Computed properties of Zn3CdS3Se (Cm)

Zn3CdS3Se was derived from Zn4S3Se (Cm; itself made from ZnS by substitution) by replacing 25% of the Zn by Cd in an ordered pattern.

How was it computed?
Structure relaxed by PBEsol in the program VASP. Also run on that structure: the hybrid HSE06@PBE (GPAW). Relaxed separately: the machine-learned potential PET-OMAD-S.

Computing times, on virtual CPUs of a shared server
Method | k-points | One run
PBEsol (VASP) | 7×7×7 | not given
GLLB-SC (GPAW) | 7×7×7 | 6 min on 2 CPUs
HSE06@PBE (GPAW) | 4×4×4 | 9.2 min on 4 CPUs
PET-OMAD-S | n/a | under 1 s on 1 CPU
One run is the wall time to compute the 8-atom cell from scratch, at fixed geometry with those k-points, plus any analysis of its bands, orbitals and charges, which differs between methods.

The formation energy's elemental references include the S8 molecule.

What does the calculation predict?
Property | Method and value
Band gap (eV) | PBEsol gives 1.50, HSE06@PBE gives 2.66
Formation energy (eV/atom) | PBEsol gives −0.707, PET-OMAD-S gives −0.721
Volume per atom (Å³) | PBEsol gives 21.34, PET-OMAD-S gives 21.30
Bulk modulus (GPa) | PET-OMAD-S gives 67
Harmonic-mean electron mass (m_e) | PBEsol gives 0.139

In PBEsol the gap is direct; the valence edge is mainly S p and Se p; the conduction edge is mainly Zn s and S s.

What is known of its stability?
At 0 K, PET-OMAD-S finds no imaginary vibration in a supercell of 32 atoms. Its PBEsol energy of mixing from Zn4S3Se and Cd4S3Se in the Cm structure is +18 meV/atom.

Where are the atoms?
The crystal is monoclinic (Cm). Its primitive cell in extended XYZ format, in Å:
8
Lattice="0 3.9116 0 -3.194 0 6.0037 4.0855 -1.9558 5.9836" pbc="T T T"
S 2.398 1.956 7.527
S -1.597 1.956 8.09
S 0.527 0 10.65
Cd 1.9 1.956 9.977
Zn 0.246 1.956 6.611
Zn -0.515 1.956 0.984
Zn 1.756 0 3.409
Se 0.095 0 5.194